Relaxed structures: YScTa2O8

Biaxial strain was applied to YScTa2O8 in the (010) plane. Positive strain is tensile. Indices refer to the conventional cell of the ordered crystal (P2). The atoms and the rest of the lattice relaxed, so that the only stress is the imposed one.

YScTa2O8 (P2), -0.75% biaxial strain in the (010) plane, relaxed in r2SCAN (VASP):
{"group": "P2", "cell": {"a": 4.936, "b": 5.73, "c": 5.162, "beta": 93.24}, "sites": [["O", "2e", 0.2395, 0.8841, 0.8402], ["O", "2e", 0.2418, 0.1044, 0.361], ["O", "2e", 0.2697, 0.5979, 0.2972], ["O", "2e", 0.2964, 0.407, 0.7989], ["Sc", "1b", 0, 0.8102, 0.5], ["Ta", "1c", 0.5, 0.682, 0], ["Ta", "1d", 0.5, 0.3199, 0.5], ["Y", "1a", 0, 0.201, 0]]}

YScTa2O8 (P2), -0.75% biaxial strain in the (010) plane, relaxed in PBEsol (GPAW):
{"group": "P2", "cell": {"a": 4.919, "b": 5.692, "c": 5.135, "beta": 93.4}, "sites": [["O", "2e", 0.2379, 0.8863, 0.8392], ["O", "2e", 0.2409, 0.102, 0.3598], ["O", "2e", 0.2688, 0.5972, 0.2969], ["O", "2e", 0.2945, 0.4077, 0.7985], ["Sc", "1b", 0, 0.8095, 0.5], ["Ta", "1c", 0.5, 0.6829, 0], ["Ta", "1d", 0.5, 0.3197, 0.5], ["Y", "1a", 0, 0.2017, 0]]}

YScTa2O8 (P2), +0.75% biaxial strain in the (010) plane, relaxed in r2SCAN (VASP):
{"group": "P2", "cell": {"a": 5.011, "b": 5.644, "c": 5.24, "beta": 93.24}, "sites": [["O", "2e", 0.2392, 0.8838, 0.8403], ["O", "2e", 0.2405, 0.1048, 0.3609], ["O", "2e", 0.2717, 0.5989, 0.2954], ["O", "2e", 0.2997, 0.4046, 0.7978], ["Sc", "1b", 0, 0.8109, 0.5], ["Ta", "1c", 0.5, 0.6823, 0], ["Ta", "1d", 0.5, 0.3194, 0.5], ["Y", "1a", 0, 0.2032, 0]]}

YScTa2O8 (P2), +0.75% biaxial strain in the (010) plane, relaxed in PBEsol (GPAW):
{"group": "P2", "cell": {"a": 4.993, "b": 5.605, "c": 5.213, "beta": 93.4}, "sites": [["O", "2e", 0.2375, 0.886, 0.8393], ["O", "2e", 0.2394, 0.1024, 0.3598], ["O", "2e", 0.2709, 0.5982, 0.2951], ["O", "2e", 0.2978, 0.4053, 0.7975], ["Sc", "1b", 0, 0.8103, 0.5], ["Ta", "1c", 0.5, 0.6831, 0], ["Ta", "1d", 0.5, 0.3193, 0.5], ["Y", "1a", 0, 0.2037, 0]]}

YScTa2O8 (P2), +1.5% biaxial strain in the (010) plane, relaxed in r2SCAN (VASP):
{"group": "P2", "cell": {"a": 5.048, "b": 5.606, "c": 5.279, "beta": 93.24}, "sites": [["O", "2e", 0.239, 0.8833, 0.8408], ["O", "2e", 0.2397, 0.1053, 0.3614], ["O", "2e", 0.273, 0.5996, 0.2949], ["O", "2e", 0.3013, 0.4032, 0.7976], ["Sc", "1b", 0, 0.8116, 0.5], ["Ta", "1c", 0.5, 0.6821, 0], ["Ta", "1d", 0.5, 0.3195, 0.5], ["Y", "1a", 0, 0.2038, 0]]}

YScTa2O8 (P2), +1.5% biaxial strain in the (010) plane, relaxed in PBEsol (GPAW):
{"group": "P2", "cell": {"a": 5.031, "b": 5.568, "c": 5.251, "beta": 93.4}, "sites": [["O", "2e", 0.2371, 0.8853, 0.8397], ["O", "2e", 0.2386, 0.1032, 0.3603], ["O", "2e", 0.2724, 0.5991, 0.2949], ["O", "2e", 0.2995, 0.4036, 0.7975], ["Sc", "1b", 0, 0.8113, 0.5], ["Ta", "1c", 0.5, 0.6827, 0], ["Ta", "1d", 0.5, 0.3196, 0.5], ["Y", "1a", 0, 0.204, 0]]}

YScTa2O8 (P2), +1.5% biaxial strain in the (010) plane, other dimensions held, relaxed in r2SCAN (VASP):
{"group": "P2", "cell": {"a": 5.048, "b": 5.686, "c": 5.279, "beta": 93.24}, "sites": [["O", "2e", 0.2384, 0.8793, 0.842], ["O", "2e", 0.2396, 0.1094, 0.3632], ["O", "2e", 0.2757, 0.6024, 0.2986], ["O", "2e", 0.3024, 0.4012, 0.8008], ["Sc", "1b", 0, 0.8141, 0.5], ["Ta", "1c", 0.5, 0.6794, 0], ["Ta", "1d", 0.5, 0.3224, 0.5], ["Y", "1a", 0, 0.1993, 0]]}

YScTa2O8 (P2), +1.5% biaxial strain in the (010) plane, other dimensions held, relaxed in PBEsol (GPAW):
{"group": "P2", "cell": {"a": 5.031, "b": 5.646, "c": 5.251, "beta": 93.4}, "sites": [["O", "2e", 0.2364, 0.8811, 0.8412], ["O", "2e", 0.2383, 0.1074, 0.3623], ["O", "2e", 0.2754, 0.6023, 0.299], ["O", "2e", 0.3008, 0.4012, 0.8011], ["Sc", "1b", 0, 0.8143, 0.5], ["Ta", "1c", 0.5, 0.6798, 0], ["Ta", "1d", 0.5, 0.3228, 0.5], ["Y", "1a", 0, 0.1991, 0]]}
